Relaxed structures: RuNi2Al3

In RuNi2Al3, a fraction x of the Al atoms was replaced by Ge. Every composition used one cell of 12 atoms with 6 of these sites, and the atoms and the lattice relaxed.

RuNi2Al3 (P4/mmm), relaxed in SOGGA (VASP):
{"group": "P4/mmm", "cell": {"a": 2.958, "c": 8.379}, "sites": [["Al", "1d", 0.5, 0.5, 0.5], ["Al", "2h", 0.5, 0.5, 0.1695], ["Ni", "2g", 0, 0, 0.3406], ["Ru", "1a", 0, 0, 0]]}

RuNi2Al2Ge (I4/mmm), relaxed in PBEsol (our DFT code):
{"group": "I4/mmm", "cell": {"a": 4.172, "c": 16.99}, "sites": [["Al", "2a", 0, 0, 0], ["Al", "2b", 0, 0, 0.5], ["Al", "4e", 0, 0, 0.3378], ["Ge", "4e", 0, 0, 0.1636], ["Ni", "8g", 0, 0.5, 0.0813], ["Ru", "4d", 0, 0.5, 0.25]]}

RuNi2Al2Ge (I4/mmm), relaxed in SOGGA (VASP):
{"group": "I4/mmm", "cell": {"a": 4.155, "c": 17.01}, "sites": [["Al", "2a", 0, 0, 0], ["Al", "2b", 0, 0, 0.5], ["Al", "4e", 0, 0, 0.3377], ["Ge", "4e", 0, 0, 0.1636], ["Ni", "8g", 0, 0.5, 0.0818], ["Ru", "4d", 0, 0.5, 0.25]]}

Ru2Ni4Al3Ge3 (I4/mmm), relaxed in PBEsol (our DFT code):
{"group": "I4/mmm", "cell": {"a": 4.183, "c": 17.005}, "sites": [["Al", "2a", 0, 0, 0], ["Al", "4e", 0, 0, 0.3372], ["Ge", "2b", 0, 0, 0.5], ["Ge", "4e", 0, 0, 0.1642], ["Ni", "8g", 0, 0.5, 0.0808], ["Ru", "4d", 0, 0.5, 0.25]]}

Ru2Ni4Al3Ge3 (I4/mmm), relaxed in SOGGA (VASP):
{"group": "I4/mmm", "cell": {"a": 4.167, "c": 16.995}, "sites": [["Al", "2a", 0, 0, 0], ["Al", "4e", 0, 0, 0.3373], ["Ge", "2b", 0, 0, 0.5], ["Ge", "4e", 0, 0, 0.1642], ["Ni", "8g", 0, 0.5, 0.081], ["Ru", "4d", 0, 0.5, 0.25]]}

Ru2Ni4Al3Ge3 (I4/mmm), relaxed in HSE06 (our DFT code):
{"group": "I4/mmm", "cell": {"a": 4.154, "c": 17.153}, "sites": [["Al", "2a", 0, 0, 0], ["Al", "4e", 0, 0, 0.3371], ["Ge", "2b", 0, 0, 0.5], ["Ge", "4e", 0, 0, 0.165], ["Ni", "8g", 0, 0.5, 0.0821], ["Ru", "4d", 0, 0.5, 0.25]]}

Ru2Ni4AlGe5 (I4/mmm), relaxed in PBEsol (our DFT code):
{"group": "I4/mmm", "cell": {"a": 4.218, "c": 17.075}, "sites": [["Al", "2a", 0, 0, 0], ["Ge", "2b", 0, 0, 0.5], ["Ge", "4e", 0, 0, 0.1599], ["Ge", "4e", 0, 0, 0.3367], ["Ni", "8g", 0, 0.5, 0.0812], ["Ru", "4d", 0, 0.5, 0.25]]}

Ru2Ni4AlGe5 (I4/mmm), relaxed in SOGGA (VASP):
{"group": "I4/mmm", "cell": {"a": 4.203, "c": 17.028}, "sites": [["Al", "2a", 0, 0, 0], ["Ge", "2b", 0, 0, 0.5], ["Ge", "4e", 0, 0, 0.16], ["Ge", "4e", 0, 0, 0.3369], ["Ni", "8g", 0, 0.5, 0.0815], ["Ru", "4d", 0, 0.5, 0.25]]}

RuNi2Ge3 (P4/mmm), relaxed in SOGGA (VASP):
{"group": "P4/mmm", "cell": {"a": 2.992, "c": 8.539}, "sites": [["Ge", "1d", 0.5, 0.5, 0.5], ["Ge", "2h", 0.5, 0.5, 0.1747], ["Ni", "2g", 0, 0, 0.3329], ["Ru", "1a", 0, 0, 0]]}
